Crystal record: Mg4NbO5 (I4/m)

Mg4NbO5 was derived from Mg4VO5 (I4/m) by replacing V by Nb.

We optimised the atoms and lattice with plane-wave r2SCAN, keeping the symmetry. For comparison we relaxed it with the hybrid HSE06 and PBEsol.

Computing times, on virtual CPUs of a shared AMD EPYC server
Method | k-points | One run
r2SCAN | 9×9×9 | 48 s on 1 CPU
PBEsol | 9×9×9 | 38 s on 1 CPU
HSE06 | 9×9×9 | 40 s on 8 CPUs
One run is the wall time to compute the 10-atom cell from scratch, at fixed geometry with those k-points, plus any analysis of its bands, orbitals and charges, which differs between methods.

HSE06 tends to make a metal's bands too wide and its moments too large, so a GGA is often nearer to measurement. The density of states is a broadened average over interpolated bands, and can be 20% or more from the value at the Fermi level itself.

Property | Method and value
Formation energy (eV/atom) | r2SCAN gives −2.452, HSE06 gives −2.284, PBEsol gives −2.300
Volume per atom (Å³) | r2SCAN gives 9.86, HSE06 gives 9.85, PBEsol gives 9.83
Bulk modulus (GPa) | PBEsol gives 163
Density of states at E_F (states/eV per atom) | r2SCAN gives 0.53, HSE06 gives 0.19, PBEsol gives 0.52
Shear modulus (GPa) | PBEsol gives 89
Debye temperature from elasticity (K) | PBEsol gives 683

It has no band gap in r2SCAN, and the states at the Fermi level are mainly Nb d. It has none in HSE06 either. PBEsol+DMFT in the program w2dynamics has no result, as its moments came out too far above those with which the cell was relaxed.

At 0 K, r2SCAN finds no imaginary vibration at the zone centre, though HSE06 finds it unstable, with imaginary vibration at the zone centre (down to 296i cm⁻¹).

The crystal is tetragonal (I4/m). Its primitive cell in POSCAR format:
Mg4NbO5
1.0
-3.4224 3.4224 2.1044
3.4224 -3.4224 2.1044
3.4224 3.4224 -2.1044
O Mg Nb
5 4 1
Direct
0.5 0.5 0
0.1108 0.6841 0.7949
0.8892 0.3159 0.2051
0.3159 0.1108 0.4266
0.6841 0.8892 0.5734
0.1939 0.3935 0.5874
0.8061 0.6065 0.4126
0.6065 0.1939 0.8004
0.3935 0.8061 0.1996
0 0 0